Relaxed structures: WV2O6

The amount of N in WV2O6 was varied, by putting it in place of one O atom (site 2 of 2) in cells of 36 and 18 atoms. In each cell the atoms and the lattice relaxed.

WV2O6 (P42/mnm), spin-polarized, relaxed in HSE06:
{"group": "P4_2/mnm", "cell": {"a": 4.606, "c": 8.98}, "sites": [["O", "4f", 0.2067, 0.7933, 0.5], ["O", "8j", 0.1965, 0.8035, 0.1583], ["V", "4e", 0, 0, 0.3335], ["W", "2a", 0, 0, 0]]}

WV2O6 (P42/mnm), spin-polarized, relaxed in HSE12s:
{"group": "P4_2/mnm", "cell": {"a": 4.587, "c": 8.982}, "sites": [["O", "4f", 0.2068, 0.7932, 0.5], ["O", "8j", 0.1954, 0.8046, 0.1579], ["V", "4e", 0, 0, 0.3339], ["W", "2a", 0, 0, 0]]}

N substituting for O (site 2 of 2) in WV2O6 (P42/mnm), 4.17% N, spin-polarized, relaxed in r2SCAN:
36
Lattice="-4.6312 4.6312 0 -4.6388 -4.6388 -0.0245 4.6579 0.0267 8.8296" pbc="T T T"
O -3.269 -3.269 0.004
O -1.37 -1.37 0.005
V -2.309 -2.309 1.438
O -3.717 -0.894 1.418
O -5.525 0.914 1.418
O -0.949 0.921 1.393
V -2.292 2.339 1.445
O -3.71 3.682 1.393
V -0.036 -0.036 2.903
N -3.277 -3.277 2.966
O -6.011 -1.38 2.986
O -1.407 -1.407 2.979
V -4.613 0.018 2.972
O -3.218 1.413 2.988
W -2.423 -2.423 4.273
O 0.923 -0.953 4.406
O -3.653 -0.924 4.439
O -0.953 0.923 4.406
O -5.555 0.979 4.439
W -2.303 2.328 4.408
V -4.611 0.02 5.81
O -3.206 1.425 5.836
O -1.378 3.253 5.807
V -0.041 -0.041 5.869
O 1.431 1.431 5.872
O -1.345 -1.345 6.003
V -2.263 -2.263 7.319
O -0.876 -3.716 7.364
O -3.716 -0.876 7.364
O 0.973 -0.896 7.42
O -0.896 0.973 7.42
V -2.288 2.344 7.361
O -1.334 -1.334 8.796
W -4.605 0.026 8.802
W 0.052 0.052 8.798
O 1.408 1.408 8.791

N substituting for O (site 2 of 2) in WV2O6 (P42/mnm), 4.17% N, spin-polarized, relaxed in PBEsol:
36
Lattice="-4.6276 4.6276 0 -4.6265 -4.6265 -0.009 4.6357 0.0082 8.6367" pbc="T T T"
O -3.252 -3.252 0.004
O -5.993 -1.366 -0.003
O -3.246 1.382 -0.002
V -2.324 -2.324 1.446
O -3.688 -0.922 1.417
O -5.549 0.94 1.417
O -0.954 0.935 1.415
V -2.307 2.32 1.435
O -3.692 3.674 1.415
V 0.009 0.009 2.836
N -3.274 -3.274 2.901
O -5.994 -1.366 2.891
O -1.385 -1.385 2.893
V -4.611 0.016 2.878
O -3.244 1.383 2.895
W -2.368 -2.368 4.214
O -3.679 -0.919 4.334
O 0.928 -0.95 4.321
O -5.546 0.949 4.334
O -0.95 0.928 4.321
W -2.304 2.324 4.316
V -4.611 0.017 5.732
V -0.028 -0.028 5.748
O -3.242 1.385 5.749
O -1.363 3.265 5.736
O -1.362 -1.362 5.822
O 1.396 1.396 5.759
O -0.923 -3.683 7.212
V -2.283 -2.283 7.161
O -3.683 -0.923 7.212
O 0.963 -0.928 7.22
O -0.928 0.963 7.22
V -2.302 2.325 7.177
W 0.022 0.022 8.613
O -1.366 3.262 8.63
W 0.003 4.63 8.633

N substituting for O (site 2 of 2) in WV2O6 (P42/mnm), 8.33% N, spin-polarized, relaxed in r2SCAN:
18
Lattice="4.6332 0.0147 0.0267 0.0147 4.6332 0.0267 0.0501 0.0501 8.854" pbc="T T T"
O 3.714 0.944 1.424
O 0.944 3.714 1.424
V 2.36 2.36 1.459
N 1.388 1.388 3
O 3.251 3.251 3.042
V 4.627 4.627 2.979
W 2.22 2.22 4.325
O 3.722 0.955 4.484
O 0.955 3.722 4.484
O 1.473 1.473 5.915
V 4.604 4.604 5.947
O 3.339 3.339 6.062
V 2.41 2.41 7.418
O 3.797 0.994 7.46
O 0.994 3.797 7.46
W 0.087 0.087 8.844
O 1.444 1.444 8.858
O 3.35 3.35 8.889

N substituting for O (site 2 of 2) in WV2O6 (P42/mnm), 8.33% N, spin-polarized, relaxed in PBEsol:
18
Lattice="4.6236 -0.0005 0.0109 -0.0005 4.6236 0.0109 0.0208 0.0208 8.6651" pbc="T T T"
O 1.379 1.379 0.024
O 3.256 3.256 0.022
O 3.691 0.931 1.433
V 2.307 2.307 1.446
O 0.931 3.691 1.433
V 0.023 0.023 2.847
N 1.362 1.362 2.934
O 3.247 3.247 2.931
W 2.266 2.266 4.236
O 3.699 0.934 4.371
O 0.934 3.699 4.371
O 1.413 1.413 5.798
V 4.613 4.613 5.766
O 3.28 3.28 5.865
V 2.359 2.359 7.19
O 3.716 0.971 7.267
O 0.971 3.716 7.267
W 0.028 0.028 8.635

N substituting for O (site 2 of 2) in WV2O6 (P42/mnm), 8.33% N, spin-polarized, relaxed in HSE06:
18
Lattice="4.6331 0.0212 0.021 0.0212 4.6331 0.021 0.0389 0.0389 8.9283" pbc="T T T"
O 3.727 0.94 1.408
O 0.94 3.727 1.408
V 2.363 2.363 1.487
N 1.388 1.388 3.047
V 4.619 4.619 3.03
O 3.238 3.238 3.079
W 2.209 2.209 4.354
O 3.732 0.963 4.545
O 0.963 3.732 4.545
O 1.503 1.503 5.943
V 4.558 4.558 5.997
O 3.359 3.359 6.061
O 3.831 0.965 7.496
V 2.376 2.376 7.488
O 0.965 3.831 7.496
W 0.066 0.066 8.926
O 1.432 1.432 8.918
O 3.354 3.354 8.919

N substituting for O (site 2 of 2) in WV2O6 (P42/mnm), 8.33% N, spin-polarized, relaxed in HSE12s:
18
Lattice="4.6095 0.0162 0.0194 0.0162 4.6095 0.0194 0.0356 0.0356 8.9317" pbc="T T T"
O 3.713 0.923 1.404
O 0.923 3.713 1.404
V 2.349 2.349 1.483
V 4.589 4.589 3.038
N 1.385 1.385 3.057
O 3.213 3.213 3.082
W 2.197 2.197 4.361
O 3.711 0.954 4.554
O 0.954 3.711 4.554
O 1.48 1.48 5.94
O 3.339 3.339 6.046
V 4.536 4.536 5.999
O 3.81 0.949 7.496
V 2.359 2.359 7.478
O 0.949 3.81 7.496
W 0.063 0.063 8.928
O 1.419 1.419 8.919
O 3.33 3.33 8.917
